Monoclinic Al7P2Bi3Sb2 from first principles

This crystal was built from Ga7P2As3Sb2 (Cm; itself made from GaAs by substitution) by replacing Ga by Al, then replacing As by Bi.

How was it computed?
r2SCAN: meta-GGA DFT (VASP), gave the structure
HSE06: hybrid DFT (VASP), at the r2SCAN geometry
PBEsol: plane-wave DFT (VASP), relaxed for itself

Computing times, on virtual CPUs of a shared Intel Xeon server
Method | k-points | One run
r2SCAN (VASP) | 6×5×6 | not given
r2SCAN (GPAW) | 6×5×6 | 87 min on 8 CPUs
PBEsol (VASP) | 6×5×6 | not given
OFR2 (VASP) | 6×5×6 | not given
HSE06 (VASP) | 4×3×4 | not given
One run is the wall time to compute the 14-atom cell from scratch, at fixed geometry with those k-points, plus any analysis of its bands, orbitals and charges, which differs between methods.

Spin-orbit coupling is left out of the properties listed below, though the crystal holds Bi and Sb. The formation energy's elemental references include orthorhombic P.

What does the calculation predict?
Property | Method and value
Band gap (eV) | r2SCAN gives 0.49, HSE06 gives 0.74, PBEsol gives 0.09
Formation energy (eV/atom) | r2SCAN gives −0.224, PBEsol gives −0.096
Volume per atom (Å³) | r2SCAN gives 27.53, PBEsol gives 27.36
Harmonic-mean electron mass (m_e) | r2SCAN gives 0.140

In r2SCAN the gap is nearly direct; the valence edge is mainly Bi p and Sb p; the conduction edge is mainly Al s and P s. mBJ in the program VASP has no result, as it failed a test of convergence.

What is known of its stability?
At 0 K, the machine-learned potential PET-MAD-S 1.6 finds no imaginary vibration in a supercell of 56 atoms.

Where are the atoms?
The crystal is monoclinic (Cm). Its primitive cell in extended XYZ format, in Å:
14
Lattice="0 4.2692 0 -1.1966 0 5.9147 14.0666 -2.1346 5.9161" pbc="T T T"
P 5.53 0 5.722
P 9.446 0 6.522
Al -1.151 0 5.81
Al 1.472 2.135 3.331
Al 3.345 0 6.701
Al 5.706 2.135 4.47
Al 7.217 0 7.443
Al 9.82 2.135 5.304
Al 11.009 0 8.331
Bi 13.584 0 7.365
Bi 4.008 2.135 2.351
Bi 6.908 2.135 9.099
Sb 1.35 0 4.887
Sb 10.949 2.135 9.917